Relaxed structures: Sn4Ge3C

A uniaxial stress strained Sn4Ge3C along [111]. Positive strain is tensile. The atoms and the rest of the lattice relaxed, so that the only stress is the imposed one.

Sn4Ge3C (P-43m), -1.2% uniaxial strain along [111], relaxed in PBEsol (GPAW):
{"group": "R3m", "cell": {"a": 8.282, "c": 9.991}, "sites": [["C", "3a", 0, 0, 0.5006], ["Ge", "9b", 0.1673, 0.3345, 0.8319], ["Sn", "3a", 0, 0, 0.7283], ["Sn", "9b", 0.1831, 0.3662, 0.0918]]}

Sn4Ge3C (P-43m), +1.2% uniaxial strain along [111], relaxed in PBEsol (GPAW):
{"group": "R3m", "cell": {"a": 8.234, "c": 10.234}, "sites": [["C", "3a", 0, 0, 0.0006], ["Ge", "9b", 0.1673, 0.3346, 0.332], ["Sn", "3a", 0, 0, 0.7761], ["Sn", "9b", 0.0311, 0.5156, 0.7424]]}

Sn4Ge3C (P-43m), +2.4% uniaxial strain along [111], relaxed in PBEsol (GPAW):
{"group": "R3m", "cell": {"a": 8.212, "c": 10.355}, "sites": [["C", "3a", 0, 0, 0.0012], ["Ge", "9b", 0.1679, 0.3357, 0.3309], ["Sn", "3a", 0, 0, 0.7782], ["Sn", "9b", 0.0304, 0.5152, 0.7427]]}

Sn4Ge3C (P-43m), +2.4% uniaxial strain along [111], other dimensions held, relaxed in PBEsol (GPAW):
{"group": "R3m", "cell": {"a": 8.257, "c": 10.355}, "sites": [["C", "3a", 0, 0, 0.5009], ["Ge", "9b", 0.1676, 0.3351, 0.8314], ["Sn", "3a", 0, 0, 0.2773], ["Sn", "9b", 0.0308, 0.5154, 0.2426]]}
